Relaxed structures: Pb2HfZrO6

In Pb2HfZrO6, every Pb atom was replaced by Ge, Sr or Cd. Each began in the structure of Pb2HfZrO6, and the atoms and the lattice relaxed within its symmetry.

Ge2HfZrO6 (P4/mmm), unstable to distortion according to a learned potential, relaxed in PBEsol (VASP):
{"group": "P4/mmm", "cell": {"a": 5.759, "c": 4.072}, "sites": [["Ge", "2f", 0, 0.5, 0], ["Hf", "1b", 0, 0, 0.5], ["O", "1a", 0, 0, 0], ["O", "1c", 0.5, 0.5, 0], ["O", "4k", 0.2488, 0.2488, 0.5], ["Zr", "1d", 0.5, 0.5, 0.5]]}

Cd2HfZrO6 (P4/mmm), unstable to distortion according to a learned potential, relaxed in PBEsol (VASP):
{"group": "P4/mmm", "cell": {"a": 5.761, "c": 4.074}, "sites": [["Cd", "2f", 0, 0.5, 0], ["Hf", "1b", 0, 0, 0.5], ["O", "1a", 0, 0, 0], ["O", "1c", 0.5, 0.5, 0], ["O", "4k", 0.2488, 0.2488, 0.5], ["Zr", "1d", 0.5, 0.5, 0.5]]}

Cd2HfZrO6 (P4/mmm), held on the lattice of Pb2HfZrO6, relaxed in PBEsol (VASP):
{"group": "P4/mmm", "cell": {"a": 5.834, "c": 4.125}, "sites": [["Cd", "2f", 0, 0.5, 0], ["Hf", "1b", 0, 0, 0.5], ["O", "1a", 0, 0, 0], ["O", "1c", 0.5, 0.5, 0], ["O", "4k", 0.2487, 0.2487, 0.5], ["Zr", "1d", 0.5, 0.5, 0.5]]}
